LaNiCd (Pnma)

The starting structure is that of LaRhZn (Pnma), with Rh replaced by Ni, and Zn replaced by Cd.

Method
VASP relaxed the atoms and the lattice in PBE, with PBE PAW potentials (Ni_pv, Cd, La), a 520 eV cutoff, Gaussian smearing of 0.1 eV and 4×7×2 k-points along the computed cell's own vectors. The spins are collinear and spin–orbit coupling is left out, so no moment has an orbital part. An atom's moment is the part within a sphere round it, so the atoms' moments needn't add up to the cell's.

Computing times, on virtual CPUs of a shared server
Method | k-points | Work | Runs | Total CPU time
PBE (VASP) | 4×7×2 | 1 cell of 24 atoms, relaxed | 5 | 42 h
A total includes any relaxation, mostly from another method's geometry, and further runs for band edges, spin states, other properties or references, whose cells and meshes can differ.

The PBE formation energy is against the pure elements, each relaxed by the same method, and has no fitted corrections. In a test on known compounds, such values lay typically 0.05 eV per atom from measured enthalpies, and over 0.18 in one case of ten. It doesn't show whether the crystal is stable against other compounds.

Structure
The crystal is orthorhombic (Pnma). Its 24-atom cell in JSON:
{"lattice_angstrom": [[7.7289, 0.0, 0.0], [0.0, 4.0877, 0.0], [0.0, 0.0, 16.9345]], "species": ["Ni", "Ni", "Ni", "Ni", "Ni", "Ni", "Ni", "Ni", "Cd", "Cd", "Cd", "Cd", "Cd", "Cd", "Cd", "Cd", "La", "La", "La", "La", "La", "La", "La", "La"], "fractional": [[0.7517, 0.75, 0.3145], [0.7483, 0.25, 0.8145], [0.2489, 0.25, 0.4393], [0.7489, 0.25, 0.0607], [0.2483, 0.25, 0.6855], [0.2511, 0.75, 0.9393], [0.7511, 0.75, 0.5607], [0.2517, 0.75, 0.1855], [0.6237, 0.25, 0.6499], [0.4965, 0.25, 0.9353], [0.3763, 0.75, 0.3501], [0.5035, 0.75, 0.0647], [0.9965, 0.25, 0.5647], [0.8763, 0.75, 0.1499], [0.0035, 0.75, 0.4353], [0.1237, 0.25, 0.8501], [0.8334, 0.75, 0.9396], [0.5547, 0.25, 0.218], [0.0547, 0.25, 0.282], [0.1666, 0.25, 0.0604], [0.3334, 0.75, 0.5604], [0.6666, 0.25, 0.4396], [0.9453, 0.75, 0.718], [0.4453, 0.75, 0.782]]}

Spin moments in μB, in the same order of atoms:
PBE: 0.00 0.00 0.00 0.00 0.00 0.00 0.00 0.00 0.00 0.00 0.00 0.00 0.00 0.00 0.00 0.00 0.00 0.00 0.00 0.00 0.00 0.00 0.00 0.00

Results
Net spin moment of the 24-atom cell: PBE gives 0.00 μB
Formation energy: PBE gives −0.343 eV/atom
Volume: PBE gives 22.29 Å³ per atom

In PBE the state given has no atom with a moment of 0.1 μB or more, and no gap or one of under 0.1 eV. Its spins started with sizes of 1.5 μB on Ni. The crystal was first relaxed from a start with parallel spins, and two other patterns of signs were then tried at that geometry. Both ended with much the same moments as the first. An order that wasn't tried may lie lower. The relaxation kept the symmetry of the atoms and their starting spins. Any distortions of under 0.02 Å were then averaged out.